Relaxed structures: WMoS2Se2

Sheets with different numbers of (001) layers were taken from layered WMoS2Se2, stacked as in the bulk. Indices refer to the conventional cell of the ordered crystal (Pmc21). Each sheet stands free in vacuum, and its atoms and in-plane lattice relaxed.

WMoS2Se2 (Pmc21), relaxed in rev-vdW-DF2 (Quantum ESPRESSO):
{"group": "Pmc2_1", "cell": {"a": 3.235, "b": 5.593, "c": 12.882}, "sites": [["Mo", "2a", 0, 0.321, 0.7498], ["S", "2a", 0, 0.3442, 0.1314], ["S", "2b", 0.5, 0.1553, 0.8687], ["Se", "2a", 0, 0.3459, 0.3838], ["Se", "2b", 0.5, 0.1552, 0.6161], ["W", "2b", 0.5, 0.1771, 0.2502]]}

WMoS2Se2 (Pmc21), relaxed in r2SCAN+rVV10 (VASP):
{"group": "Pmc2_1", "cell": {"a": 3.236, "b": 5.596, "c": 12.941}, "sites": [["Mo", "2a", 0, 0.3218, 0.7497], ["S", "2a", 0, 0.3427, 0.1332], ["S", "2b", 0.5, 0.1559, 0.8671], ["Se", "2a", 0, 0.344, 0.3818], ["Se", "2b", 0.5, 0.1555, 0.6178], ["W", "2b", 0.5, 0.176, 0.2503]]}

A sheet of WMoS2Se2 (Pmc21), 1 layer, relaxed in r2SCAN+D3(BJ) (VASP):
6
Lattice="3.2372 0 0 0 5.5963 0 0 0 16.4555" pbc="T T F"
Se 1.619 0.869 6.514
S 0 3.671 6.721
Mo 0 1.796 8.226
W 1.619 4.606 8.231
S 1.619 0.865 9.739
Se 0 3.667 9.94

A sheet of WMoS2Se2 (Pmc21), 1 layer, relaxed in rev-vdW-DF2 (Quantum ESPRESSO):
6
Lattice="3.233 0 0 0 5.5877 0 0 0 16.4555" pbc="T T F"
Se 1.617 0.871 6.5
S 0 3.662 6.704
Mo 0 1.794 8.227
W 1.617 4.598 8.23
S 1.617 0.866 9.754
Se 0 3.659 9.956

A sheet of WMoS2Se2 (Pmc21), 1 layer, relaxed in r2SCAN+rVV10 (VASP):
6
Lattice="3.2352 0 0 0 5.5932 0 0 0 16.4555" pbc="T T F"
Se 1.618 0.867 6.515
S 0 3.668 6.721
Mo 0 1.795 8.226
W 1.618 4.603 8.231
S 1.618 0.865 9.74
Se 0 3.667 9.938

A sheet of WMoS2Se2 (Pmc21), 2 layers, relaxed in r2SCAN+D3(BJ) (VASP):
12
Lattice="3.2358 0 0 0 5.5944 0 0 0 22.8844" pbc="T T F"
Se 1.618 0.87 6.507
S 0 3.671 6.715
Mo 0 1.795 8.219
W 1.618 4.607 8.225
S 1.618 0.868 9.736
Se 0 3.663 9.928
Se 1.618 4.727 12.955
S 0 1.922 13.153
W 1.618 0.99 14.668
Mo 0 3.797 14.662
S 1.618 4.728 16.175
Se 0 1.928 16.376

A sheet of WMoS2Se2 (Pmc21), 2 layers, relaxed in rev-vdW-DF2 (Quantum ESPRESSO):
12
Lattice="3.2339 0 0 0 5.5898 0 0 0 22.8844" pbc="T T F"
Se 1.617 0.87 6.482
S 0 3.662 6.687
Mo 0 1.792 8.208
W 1.617 4.6 8.213
S 1.617 0.867 9.741
Se 0 3.656 9.935
Se 1.617 4.723 12.95
S 0 1.925 13.147
W 1.617 0.993 14.679
Mo 0 3.795 14.674
S 1.617 4.725 16.201
Se 0 1.931 16.404

A sheet of WMoS2Se2 (Pmc21), 2 layers, relaxed in r2SCAN+rVV10 (VASP):
12
Lattice="3.2355 0 0 0 5.5942 0 0 0 22.8844" pbc="T T F"
Se 1.618 0.87 6.481
S 0 3.672 6.688
Mo 0 1.797 8.192
W 1.618 4.608 8.198
S 1.618 0.869 9.711
Se 0 3.667 9.902
Se 1.618 4.727 12.98
S 0 1.92 13.18
W 1.618 0.989 14.695
Mo 0 3.795 14.689
S 1.618 4.727 16.202
Se 0 1.924 16.401
